Hexagonal BaPdSb from first principles

This crystal was derived from SrPdSb (P63/mmc) by replacing Sr by Ba.

How was it computed?
r2SCAN: meta-GGA DFT (our DFT code), gave the structure
HSE06: hybrid DFT (our DFT code), relaxed for itself
PBEsol: plane-wave DFT (VASP), relaxed for itself
PBEsol+SOC: plane-wave DFT (our DFT code), at the r2SCAN geometry

Computing times, on virtual CPUs of a shared Intel Xeon server
Method | k-points | One run
r2SCAN (our DFT code) | 9×9×4 | 4 min on 1 CPU
r2SCAN (GPAW) | 9×9×4 | not given
PBEsol (VASP) | 9×9×4 | not given
PBEsol+SOC (our DFT code) | 9×9×4 | 2.8 min on 1 CPU
MS1 (VASP) | 9×9×4 | not given
r2SCAN+SOC (our DFT code) | 9×9×4 | 2.5 min on 1 CPU
HSE06 (our DFT code) | 7×7×3 | 2.4 min on 4 CPUs
One run is the wall time to compute the 6-atom cell from scratch, at fixed geometry with those k-points, plus any analysis of its bands, orbitals and charges, which differs between methods.

HSE06 tends to make a metal's bands too wide and its moments too large, so a GGA is often nearer to measurement. The density of states is a broadened average over interpolated bands, and can be 20% or more from the value at the Fermi level itself.

Where are the atoms?
Hexagonal, P63/mmc (No. 194), with a = 4.598 Å, c = 9.904 Å
Ba 2a (0, 0, 0)
Pd 2c (1/3, 2/3, 1/4)
Sb 2d (2/3, 1/3, 1/4)

What does the calculation predict?
Method | Formation energy (eV/atom) | Volume per atom (Å³) | Density of states at E_F (states/eV per atom)
r2SCAN | −1.030 | 30.23 | 0.79
HSE06 | −1.091 | 30.19 | 0.43
PBEsol | −0.899 | 29.00 | 0.87
PBEsol+SOC | n/a | n/a | 0.88

It has no band gap in r2SCAN, and the states at the Fermi level are mainly Sb p and Pd d. It has none in HSE06 either.

What is known of its stability?
At 0 K, HSE06 finds no imaginary vibration at the zone centre.